Relaxed structures: Ag2TeS2Se

Films of Ag2TeS2Se with (010) faces were cut to different thicknesses. Each has the bulk's composition, and bare surfaces. Indices refer to the conventional cell of the ordered crystal (Cmc21). The in-plane lattice was held at the bulk's, and all atoms relaxed.

Ag2TeS2Se (Cmc21), relaxed in PBEsol:
{"group": "Cmc2_1", "cell": {"a": 11.316, "b": 8.371, "c": 6.442}, "sites": [["Ag", "8b", 0.1706, 0.1497, 0.5017], ["S", "8b", 0.1803, 0.1346, 0.1121], ["Se", "4a", 0, 0.3182, 0.6557], ["Te", "4a", 0, 0.2816, 0.0494]]}

The (010) surface of Ag2TeS2Se (Cmc21), 4.2 Å film, relaxed in HSE06:
12
Lattice="11.4999 0 0 0 6.5952 0 0 0 14.9318" pbc="T T F"
Se 5.75 1.179 6.366
S 1.739 0.822 6.594
S 9.761 0.822 6.594
Te 5.75 3.641 6.827
Ag 1.936 3.142 7.42
Ag 9.564 3.142 7.42
Ag 3.814 6.439 7.512
Ag 7.686 6.439 7.512
Te 0 0.343 8.105
S 4.011 4.12 8.338
S 7.489 4.12 8.338
Se 0 4.477 8.566

The (010) surface of Ag2TeS2Se (Cmc21), 4.2 Å film, relaxed in PBEsol:
12
Lattice="11.3161 0 0 0 6.4414 0 0 0 14.9318" pbc="T T F"
S 1.765 0.863 6.424
S 9.551 0.863 6.424
Se 5.658 1.108 6.495
Te 5.658 3.581 6.98
Ag 2.007 3.018 7.469
Ag 9.309 3.018 7.469
Ag 3.651 6.239 7.462
Ag 7.665 6.239 7.462
Te 0 0.36 7.952
Se 0 4.328 8.437
S 3.893 4.083 8.508
S 7.423 4.083 8.508

The (010) surface of Ag2TeS2Se (Cmc21), 4.2 Å film, relaxed in r2SCAN:
12
Lattice="11.4205 0 0 0 6.5206 0 0 0 14.9318" pbc="T T F"
S 1.766 0.847 6.392
S 9.654 0.847 6.392
Se 5.71 1.153 6.591
Te 5.71 3.621 7.022
Ag 2.05 3.068 7.388
Ag 9.371 3.068 7.388
Ag 3.66 6.328 7.544
Ag 7.76 6.328 7.544
Te 0 0.361 7.91
Se 0 4.413 8.341
S 3.944 4.107 8.54
S 7.477 4.107 8.54

The (010) surface of Ag2TeS2Se (Cmc21), 8.4 Å film, relaxed in HSE06:
24
Lattice="11.4999 0 0 0 6.5952 0 0 0 19.1172" pbc="T T F"
Se 0 4.31 6.271
Se 5.75 1.257 6.545
S 1.933 0.725 6.647
S 9.566 0.725 6.647
Te 5.75 3.691 7.022
Ag 2.014 3.112 7.292
Ag 9.485 3.112 7.292
Te 0 6.396 7.624
Ag 3.95 0.196 8.187
Ag 7.55 0.196 8.187
S 3.919 4.185 8.451
S 7.581 4.185 8.451
S 3.919 0.887 10.666
S 7.581 0.887 10.666
Ag 3.95 3.493 10.93
Ag 7.55 3.493 10.93
Te 0 3.099 11.493
Ag 2.014 6.41 11.825
Ag 9.485 6.41 11.825
Te 5.75 0.394 12.095
S 1.933 4.023 12.471
S 9.566 4.023 12.471
Se 5.75 4.555 12.573
Se 0 1.012 12.846

The (010) surface of Ag2TeS2Se (Cmc21), 8.4 Å film, relaxed in PBEsol:
24
Lattice="11.3161 0 0 0 6.4414 0 0 0 19.1172" pbc="T T F"
S 1.92 0.623 6.587
S 9.396 0.623 6.587
Se 5.658 1.261 6.599
Se 0 3.995 6.714
Te 5.658 3.717 7.103
Ag 2.095 2.833 7.56
Ag 9.221 2.833 7.56
Te 0 6.267 7.755
Ag 3.822 0.357 8.217
Ag 7.494 0.357 8.217
S 3.781 4.237 8.526
S 7.535 4.237 8.526
S 3.781 1.017 10.591
S 7.535 1.017 10.591
Ag 3.822 3.578 10.9
Ag 7.494 3.578 10.9
Te 0 3.046 11.362
Ag 2.095 6.054 11.557
Ag 9.221 6.054 11.557
Te 5.658 0.496 12.015
Se 0 0.774 12.403
S 1.92 3.844 12.53
S 9.396 3.844 12.53
Se 5.658 4.482 12.519

The (010) surface of Ag2TeS2Se (Cmc21), 8.4 Å film, relaxed in r2SCAN:
24
Lattice="11.4205 0 0 0 6.5206 0 0 0 19.1172" pbc="T T F"
Se 5.71 1.351 6.515
S 1.904 0.609 6.582
S 9.516 0.609 6.582
Se 0 4.04 6.653
Te 5.71 3.792 7.031
Ag 2.116 2.861 7.546
Ag 9.305 2.861 7.546
Te 0 6.288 7.727
Ag 3.897 0.384 8.197
Ag 7.523 0.384 8.197
S 3.864 4.275 8.486
S 7.556 4.275 8.486
S 3.864 1.014 10.632
S 7.556 1.014 10.632
Ag 3.897 3.644 10.921
Ag 7.523 3.644 10.921
Te 0 3.027 11.39
Ag 2.116 6.121 11.572
Ag 9.305 6.121 11.572
Te 5.71 0.531 12.086
Se 0 0.779 12.464
S 1.904 3.869 12.535
S 9.516 3.869 12.535
Se 5.71 4.611 12.603

The (010) surface of Ag2TeS2Se (Cmc21), 12.6 Å film, relaxed in HSE06:
36
Lattice="11.4999 0 0 0 6.5952 0 0 0 23.3026" pbc="T T F"
Se 0 4.147 6.263
S 1.939 0.598 6.695
S 9.561 0.598 6.695
Se 5.75 1.195 6.807
Te 5.75 3.642 7.148
Ag 2.009 2.988 7.388
Ag 9.491 2.988 7.388
Te 0 6.229 7.629
Ag 3.832 0.219 8.405
Ag 7.668 0.219 8.405
S 3.892 4.166 8.54
S 7.608 4.166 8.54
Se 0 1.285 10.615
S 3.846 0.874 10.898
S 7.654 0.874 10.898
Ag 4.072 3.45 10.986
Ag 7.428 3.45 10.986
Te 0 3.751 11.073
Te 5.75 0.454 12.23
Ag 1.678 0.153 12.317
Ag 9.822 0.153 12.317
S 1.904 4.171 12.404
S 9.596 4.171 12.404
Se 5.75 4.582 12.688
S 1.858 0.868 14.762
S 9.642 0.868 14.762
Ag 1.918 3.516 14.898
Ag 9.582 3.516 14.898
Te 5.75 2.931 15.674
Ag 3.741 6.285 15.914
Ag 7.759 6.285 15.914
Te 0 0.344 16.154
Se 0 4.493 16.495
S 3.811 3.896 16.608
S 7.689 3.896 16.608
Se 5.75 0.849 17.04

The (010) surface of Ag2TeS2Se (Cmc21), 12.6 Å film, relaxed in PBEsol:
36
Lattice="11.3161 0 0 0 6.4414 0 0 0 23.3026" pbc="T T F"
Se 0 3.738 6.744
S 1.95 0.471 6.793
S 9.366 0.471 6.793
Se 5.658 1.137 6.994
Te 5.658 3.606 7.356
Te 0 5.998 7.822
Ag 2.039 2.674 7.892
Ag 9.278 2.674 7.892
Ag 3.73 0.282 8.571
Ag 7.587 0.282 8.571
S 3.775 4.135 8.776
S 7.541 4.135 8.776
Se 0 1.383 10.396
S 3.711 0.983 10.942
S 7.605 0.983 10.942
Te 0 3.883 10.995
Ag 4.137 3.479 11.149
Ag 7.179 3.479 11.149
Ag 1.521 0.258 12.154
Ag 9.795 0.258 12.154
Te 5.658 0.662 12.308
S 1.947 4.203 12.361
S 9.369 4.203 12.361
Se 5.658 4.604 12.907
S 1.883 0.914 14.526
S 9.434 0.914 14.526
Ag 1.928 3.502 14.731
Ag 9.388 3.502 14.731
Ag 3.619 5.895 15.41
Ag 7.697 5.895 15.41
Te 5.658 2.777 15.481
Te 0 0.385 15.946
Se 0 4.357 16.309
S 3.708 3.692 16.51
S 7.608 3.692 16.51
Se 5.658 0.517 16.559

The (010) surface of Ag2TeS2Se (Cmc21), 12.6 Å film, relaxed in r2SCAN:
36
Lattice="11.4205 0 0 0 6.5206 0 0 0 23.3026" pbc="T T F"
Se 0 3.833 6.524
S 1.938 0.468 6.658
S 9.482 0.468 6.658
Se 5.71 1.205 6.881
Te 5.71 3.661 7.23
Ag 2.059 2.737 7.696
Ag 9.361 2.737 7.696
Te 0 6.051 7.663
Ag 3.742 0.309 8.481
Ag 7.679 0.309 8.481
S 3.838 4.169 8.655
S 7.583 4.169 8.655
Se 0 1.388 10.433
S 3.789 0.957 10.928
S 7.632 0.957 10.928
Te 0 3.864 11.012
Ag 4.158 3.524 11.078
Ag 7.263 3.524 11.078
Ag 1.553 0.264 12.224
Ag 9.868 0.264 12.224
Te 5.71 0.604 12.291
S 1.922 4.217 12.375
S 9.499 4.217 12.375
Se 5.71 4.648 12.869
S 1.873 0.909 14.648
S 9.548 0.909 14.648
Ag 1.968 3.569 14.822
Ag 9.452 3.569 14.822
Te 5.71 2.79 15.639
Ag 3.651 5.997 15.607
Ag 7.77 5.997 15.607
Te 0 0.401 16.072
Se 0 4.466 16.422
S 3.772 3.728 16.645
S 7.648 3.728 16.645
Se 5.71 0.573 16.779
